Relaxed structures: BaSrNBr

In BaSrNBr, every N atom was replaced by P or As. Each began in the structure of BaSrNBr, and the atoms and the lattice relaxed within its symmetry.

BaSrNBr (R3m), relaxed in r2SCAN (VASP):
{"group": "R3m", "cell": {"a": 3.993, "c": 23.07}, "sites": [["Ba", "3a", 0, 0, 0.9999], ["Br", "3a", 0, 0, 0.2201], ["N", "3a", 0, 0, 0.3969], ["Sr", "3a", 0, 0, 0.789]]}

BaSrNBr (R3m), relaxed in PBEsol (VASP):
{"group": "R3m", "cell": {"a": 3.943, "c": 22.809}, "sites": [["Ba", "3a", 0, 0, 0.9994], ["Br", "3a", 0, 0, 0.2206], ["N", "3a", 0, 0, 0.3967], ["Sr", "3a", 0, 0, 0.7893]]}

BaSrNBr (R3m), relaxed in vdW-DF2 (VASP):
{"group": "R3m", "cell": {"a": 4.087, "c": 23.571}, "sites": [["Ba", "3a", 0, 0, 0.9999], ["Br", "3a", 0, 0, 0.2199], ["N", "3a", 0, 0, 0.3974], ["Sr", "3a", 0, 0, 0.7888]]}

BaSrNBr (R3m), relaxed in LDA (GPAW):
{"group": "R3m", "cell": {"a": 3.906, "c": 22.557}, "sites": [["Ba", "3a", 0, 0, 0.0013], ["Br", "3a", 0, 0, 0.7797], ["N", "3a", 0, 0, 0.6027], ["Sr", "3a", 0, 0, 0.2104]]}

BaSrNBr (R3m), relaxed in LAK (VASP):
{"group": "R3m", "cell": {"a": 4.031, "c": 23.225}, "sites": [["Ba", "3a", 0, 0, 0.0001], ["Br", "3a", 0, 0, 0.7802], ["N", "3a", 0, 0, 0.6028], ["Sr", "3a", 0, 0, 0.2109]]}

BaSrNBr (R3m), relaxed in HSE06 (VASP):
{"group": "R3m", "cell": {"a": 3.991, "c": 23.069}, "sites": [["Ba", "3a", 0, 0, 0.0004], ["Br", "3a", 0, 0, 0.2203], ["N", "3a", 0, 0, 0.3966], ["Sr", "3a", 0, 0, 0.7887]]}

BaSrNBr (R3m), relaxed in vdW-DF (SIESTA):
{"group": "R3m", "cell": {"a": 4.073, "c": 23.558}, "sites": [["Ba", "3a", 0, 0, 0], ["Br", "3a", 0, 0, 0.2204], ["N", "3a", 0, 0, 0.3971], ["Sr", "3a", 0, 0, 0.7885]]}

BaSrPBr (R3m), relaxed in r2SCAN (VASP):
{"group": "R3m", "cell": {"a": 4.504, "c": 23.742}, "sites": [["Ba", "3a", 0, 0, 0.9915], ["Br", "3a", 0, 0, 0.22], ["P", "3a", 0, 0, 0.3979], ["Sr", "3a", 0, 0, 0.7967]]}

BaSrPBr (R3m), relaxed in PBEsol (VASP):
{"group": "R3m", "cell": {"a": 4.439, "c": 23.396}, "sites": [["Ba", "3a", 0, 0, 0.0091], ["Br", "3a", 0, 0, 0.7797], ["P", "3a", 0, 0, 0.6024], ["Sr", "3a", 0, 0, 0.2027]]}

BaSrPBr (R3m), relaxed in vdW-DF2 (VASP):
{"group": "R3m", "cell": {"a": 4.586, "c": 24.197}, "sites": [["Ba", "3a", 0, 0, 0.9917], ["Br", "3a", 0, 0, 0.2198], ["P", "3a", 0, 0, 0.3983], ["Sr", "3a", 0, 0, 0.7962]]}

BaSrPBr (R3m), relaxed in LAK (VASP):
{"group": "R3m", "cell": {"a": 4.534, "c": 23.819}, "sites": [["Ba", "3a", 0, 0, 0.9915], ["Br", "3a", 0, 0, 0.2198], ["P", "3a", 0, 0, 0.3982], ["Sr", "3a", 0, 0, 0.7965]]}

BaSrPBr (R3m), relaxed in HSE06 (VASP):
{"group": "R3m", "cell": {"a": 4.507, "c": 23.781}, "sites": [["Ba", "3a", 0, 0, 0.0079], ["Br", "3a", 0, 0, 0.7798], ["P", "3a", 0, 0, 0.6024], ["Sr", "3a", 0, 0, 0.2039]]}

BaSrPBr (R3m), relaxed in vdW-DF (SIESTA):
{"group": "R3m", "cell": {"a": 4.569, "c": 24.216}, "sites": [["Ba", "3a", 0, 0, 0.9919], ["Br", "3a", 0, 0, 0.2202], ["P", "3a", 0, 0, 0.3979], ["Sr", "3a", 0, 0, 0.7959]]}

BaSrAsBr (R3m), relaxed in PBEsol (VASP):
{"group": "R3m", "cell": {"a": 4.519, "c": 23.553}, "sites": [["As", "3a", 0, 0, 0.6023], ["Ba", "3a", 0, 0, 0.0105], ["Br", "3a", 0, 0, 0.7798], ["Sr", "3a", 0, 0, 0.2014]]}

BaSrAsBr (R3m), relaxed in vdW-DF2 (VASP):
{"group": "R3m", "cell": {"a": 4.682, "c": 24.399}, "sites": [["As", "3a", 0, 0, 0.6016], ["Ba", "3a", 0, 0, 0.0098], ["Br", "3a", 0, 0, 0.7802], ["Sr", "3a", 0, 0, 0.2023]]}

BaSrAsBr (R3m), relaxed in LDA (GPAW):
{"group": "R3m", "cell": {"a": 4.467, "c": 23.179}, "sites": [["As", "3a", 0, 0, 0.6018], ["Ba", "3a", 0, 0, 0.0115], ["Br", "3a", 0, 0, 0.7802], ["Sr", "3a", 0, 0, 0.2005]]}

BaSrAsBr (R3m), relaxed in LAK (VASP):
{"group": "R3m", "cell": {"a": 4.624, "c": 24.001}, "sites": [["As", "3a", 0, 0, 0.3983], ["Ba", "3a", 0, 0, 0.99], ["Br", "3a", 0, 0, 0.2198], ["Sr", "3a", 0, 0, 0.7979]]}

BaSrAsBr (R3m), relaxed in HSE06 (VASP):
{"group": "R3m", "cell": {"a": 4.589, "c": 23.959}, "sites": [["As", "3a", 0, 0, 0.3977], ["Ba", "3a", 0, 0, 0.9909], ["Br", "3a", 0, 0, 0.2201], ["Sr", "3a", 0, 0, 0.7973]]}

BaSrAsBr (R3m), relaxed in vdW-DF (SIESTA):
{"group": "R3m", "cell": {"a": 4.658, "c": 24.408}, "sites": [["As", "3a", 0, 0, 0.6019], ["Ba", "3a", 0, 0, 0.0095], ["Br", "3a", 0, 0, 0.7799], ["Sr", "3a", 0, 0, 0.2027]]}
